Crystal record: Li2SnS2O (P1)

This crystal was derived from Li2GeO3 (Cmc21) by replacing Ge by Sn, then replacing 66.7% of the O by S in an ordered pattern.

How was it computed?
VASP relaxed the cell in PBEsol, with PBE PAW potentials (Li_sv, O, S, Sn_d), a 520 eV cutoff, Gaussian smearing of 0.02 eV. That geometry also served for the hybrid HSE06 (VASP). A copy was also relaxed with the machine-learned potential MACE-MPA-0+D3(BJ).

Computing times, on virtual CPUs of a shared Intel Xeon server
Method | k-points | One run
PBEsol (VASP) | 5×5×5 | 3.3 min on 2 CPUs
HSE06 (VASP) | 3×3×3 | 3.7 min on 16 CPUs
MACE-MPA-0+D3(BJ) | n/a | under 1 s on 1 CPU
One run is the wall time to compute the 12-atom cell from scratch, at fixed geometry with those k-points, plus any analysis of its bands, orbitals and charges, which differs between methods.

The formation energy's elemental references include the S8 molecule.

Where are the atoms?
The crystal is triclinic (P1). Its primitive cell in POSCAR format:
Li2SnS2O
1.0
5.6313 -3.1154 -0.0755
5.7548 3.3347 -0.0756
-0.0777 0 5.8516
Li S O Sn
4 4 2 2
Direct
0.4949 0.8968 0.5204
0.5398 0.1771 0.9225
0.8228 0.4622 0.0254
0.2085 0.4274 0.5179
0.1481 0.8296 0.5886
0.1873 0.4933 0.1053
0.4965 0.8746 0.1032
0.8142 0.4939 0.6067
0.8359 0.147 0.1114
0.5162 0.1655 0.5936
0.155 0.8496 0.0088
0.7807 0.1831 0.46

What is known of its stability?
At 0 K, MACE-MPA-0+D3(BJ) finds no imaginary vibration at the zone centre. Its PBEsol energy of mixing from Li2SnO3 and Li2SnS3 in the Cmc21 structure is +24 meV/atom.

What does the calculation predict?
Property | PBEsol | HSE06 | MACE-MPA-0+D3(BJ)
Band gap (eV) | 1.56 | 2.71 | n/a
Formation energy (eV/atom) | −1.197 | n/a | −1.299
Volume per atom (Å³) | 17.90 | n/a | 17.84
Bulk modulus (GPa) | n/a | n/a | 42

In PBEsol the gap is indirect; the valence edge is mainly S p. RevTPSS in the program VASP has no result, as its relaxation didn't settle in 14 steps.